Relaxed structures: TaNbAl6

In TaNbAl6, every Ta atom was replaced by Ti, Mo or W. Each began in the structure of TaNbAl6, and the atoms and the lattice relaxed within its symmetry.

TiNbAl6 (Cmmm), relaxed in r2SCAN:
{"group": "Cmmm", "cell": {"a": 5.411, "b": 16.238, "c": 8.586}, "sites": [["Al", "2a", 0, 0, 0], ["Al", "2c", 0, 0.5, 0.5], ["Al", "4i", 0, 0.3344, 0], ["Al", "4j", 0, 0.1676, 0.5], ["Al", "8m", 0.25, 0.25, 0.2519], ["Al", "16r", 0.2487, 0.4166, 0.2498], ["Nb", "2d", 0, 0, 0.5], ["Nb", "4i", 0, 0.1671, 0], ["Ti", "2b", 0, 0.5, 0], ["Ti", "4j", 0, 0.3337, 0.5]]}

TiNbAl6 (Cmmm), relaxed in PBEsol:
{"group": "Cmmm", "cell": {"a": 5.398, "b": 16.2, "c": 8.574}, "sites": [["Al", "2a", 0, 0, 0], ["Al", "2c", 0, 0.5, 0.5], ["Al", "4i", 0, 0.3344, 0], ["Al", "4j", 0, 0.1676, 0.5], ["Al", "8m", 0.25, 0.25, 0.2519], ["Al", "16r", 0.2487, 0.4166, 0.2498], ["Nb", "2d", 0, 0, 0.5], ["Nb", "4i", 0, 0.1671, 0], ["Ti", "2b", 0, 0.5, 0], ["Ti", "4j", 0, 0.3337, 0.5]]}

NbMoAl6 (Cmmm), relaxed in r2SCAN:
{"group": "Cmmm", "cell": {"a": 5.385, "b": 16.198, "c": 8.433}, "sites": [["Al", "2b", 0, 0.5, 0], ["Al", "2d", 0, 0, 0.5], ["Al", "4i", 0, 0.1651, 0], ["Al", "4j", 0, 0.3285, 0.5], ["Al", "8m", 0.25, 0.25, 0.2554], ["Al", "16r", 0.2491, 0.0834, 0.2513], ["Mo", "2a", 0, 0, 0], ["Mo", "4j", 0, 0.1583, 0.5], ["Nb", "2c", 0, 0.5, 0.5], ["Nb", "4i", 0, 0.3328, 0]]}

NbMoAl6 (Cmmm), relaxed in PBEsol:
{"group": "Cmmm", "cell": {"a": 5.372, "b": 16.161, "c": 8.428}, "sites": [["Al", "2b", 0, 0.5, 0], ["Al", "2d", 0, 0, 0.5], ["Al", "4i", 0, 0.165, 0], ["Al", "4j", 0, 0.3285, 0.5], ["Al", "8m", 0.25, 0.25, 0.2551], ["Al", "16r", 0.2492, "1/12", 0.2511], ["Mo", "2a", 0, 0, 0], ["Mo", "4j", 0, 0.1583, 0.5], ["Nb", "2c", 0, 0.5, 0.5], ["Nb", "4i", 0, 0.3325, 0]]}

NbWAl6 (Cmmm), relaxed in r2SCAN:
{"group": "Cmmm", "cell": {"a": 5.395, "b": 16.228, "c": 8.397}, "sites": [["Al", "2b", 0, 0.5, 0], ["Al", "2d", 0, 0, 0.5], ["Al", "4i", 0, 0.1654, 0], ["Al", "4j", 0, 0.3281, 0.5], ["Al", "8m", 0.25, 0.25, 0.2567], ["Al", "16r", 0.249, 0.0833, 0.251], ["Nb", "2c", 0, 0.5, 0.5], ["Nb", "4i", 0, 0.3323, 0], ["W", "2a", 0, 0, 0], ["W", "4j", 0, 0.1582, 0.5]]}

NbWAl6 (Cmmm), relaxed in PBEsol:
{"group": "Cmmm", "cell": {"a": 5.385, "b": 16.198, "c": 8.394}, "sites": [["Al", "2b", 0, 0.5, 0], ["Al", "2d", 0, 0, 0.5], ["Al", "4i", 0, 0.1652, 0], ["Al", "4j", 0, 0.3283, 0.5], ["Al", "8m", 0.25, 0.25, 0.2562], ["Al", "16r", 0.2492, 0.0833, 0.2507], ["Nb", "2c", 0, 0.5, 0.5], ["Nb", "4i", 0, 0.3319, 0], ["W", "2a", 0, 0, 0], ["W", "4j", 0, 0.1584, 0.5]]}
